In3Ga2As4Sb (R3m)

The starting structure is that of InAs (F-43m), with 1/5 of the As replaced by Sb and 2/5 of the In replaced by Ga in one ordered arrangement.

How was it computed?
r2SCAN: meta-GGA DFT (our DFT code), gave the structure
PBEsol: plane-wave DFT (our DFT code), relaxed for itself
PET-OMat-S: machine-learned potential, relaxed for itself

Computing times, on virtual CPUs of a shared AMD EPYC server
Method | k-points | One run
r2SCAN (our DFT code) | 7×7×7 | 2.7 min on 1 CPU
r2SCAN (VASP) | 7×7×7 | not given
PBEsol (our DFT code) | 7×7×7 | 95 s on 1 CPU
MS0 (VASP) | 7×7×7 | not given
r2SCAN+rVV10 (our DFT code) | 7×7×7 | 74 s on 1 CPU
HSE06 (our DFT code) | 4×4×4 | 66 s on 4 CPUs
HISS (our DFT code) | 4×4×4 | 43 s on 4 CPUs
PET-OMat-S | n/a | under 1 s on 1 CPU
One run is the wall time to compute the 10-atom cell from scratch, at fixed geometry with those k-points, plus any analysis of its bands, orbitals and charges, which differs between methods.

Where are the atoms?
data_In3Ga2As4Sb
_symmetry_space_group_name_H-M 'R3m'
_symmetry_Int_Tables_number 160
_cell_length_a 4.258
_cell_length_b 4.258
_cell_length_c 52.48
_cell_angle_alpha 90
_cell_angle_beta 90
_cell_angle_gamma 120
loop_
_atom_site_label
_atom_site_fract_x
_atom_site_fract_y
_atom_site_fract_z
Ga1 0 0 0.1526
Ga2 0 0 0.9475
As1 0 0 0.9945
As2 0 0 0.8056
As3 0 0 0.1993
As4 0 0 0.6007
In1 0 0 0.3452
In2 0 0 0.7555
In3 0 0 0.5502
Sb1 0 0 0.399

Ga has 4 As at 2.45 to 2.56 Å.

What does the calculation predict?
Property | r2SCAN | PBEsol | PET-OMat-S
Formation energy (eV/atom) | −0.323 | −0.163 | −0.195
Volume per atom (Å³) | 27.47 | 27.17 | 28.62
Bulk modulus (GPa) | n/a | n/a | 47
Highest TO phonon at Γ (cm⁻¹) | n/a | 252 | 237

It has no band gap in r2SCAN.

What is known of its stability?
At 0 K, PBEsol finds no imaginary vibration at the zone centre.